Computed properties of In2F3 (C2/m)

The starting structure is a calculated one from the Alexandria database (agm002269378).

r2SCAN: meta-GGA DFT (VASP), gave the structure
HSE06: hybrid DFT (VASP), at the r2SCAN geometry
PBEsol: plane-wave DFT (GPAW), relaxed for itself
PET-MAD-S 1.6: machine-learned potential, relaxed for itself

Computing times, on virtual CPUs of a shared Intel Xeon server
Method | k-points | One run
r2SCAN (VASP) | 6×4×6 | not given
r2SCAN (GPAW) | 6×4×6 | 12 min on 4 CPUs
PBEsol (GPAW) | 6×4×6 | 5.9 min on 2 CPUs
HSE06 (VASP) | 3×3×3 | not given
PET-MAD-S 1.6 | n/a | under 1 s on 1 CPU
One run is the wall time to compute the 10-atom cell from scratch, at fixed geometry with those k-points, plus any analysis of its bands, orbitals and charges, which differs between methods.

Monoclinic, C2/m (No. 12), with a = 15.194 Å, b = 4.284 Å, c = 5.997 Å, β = 112.8°
F 4i (0.0879, 0, 0.644), 4i (0.1939, 0, 0.376), 4i (0.5624, 0, 0.321)
In 4i (0.0351, 0, 0.250), 4i (0.7317, 0, 0.200)

At 0 K, PBEsol finds no imaginary vibration at the zone centre.

Band gap (eV): r2SCAN gives 1.23, HSE06 gives 1.66, PBEsol gives 1.04
Formation energy (eV/atom): r2SCAN gives −2.257, PBEsol gives −1.990, PET-MAD-S 1.6 gives −2.253
Volume per atom (Å³): r2SCAN gives 17.99, PBEsol gives 17.95, PET-MAD-S 1.6 gives 17.97
Bulk modulus (GPa): PBEsol gives 36, PET-MAD-S 1.6 gives 36
Harmonic-mean electron mass (m_e): r2SCAN gives 0.626, PBEsol gives 0.768
Harmonic-mean hole mass (m_e): r2SCAN gives 0.78, PBEsol gives 0.78
Shear modulus (GPa): PBEsol gives 16, PET-MAD-S 1.6 gives 17
Debye temperature from elasticity (K): PBEsol gives 218, PET-MAD-S 1.6 gives 224

In r2SCAN the gap is indirect; the valence edge is mainly In s and F p; the conduction edge is mainly In s.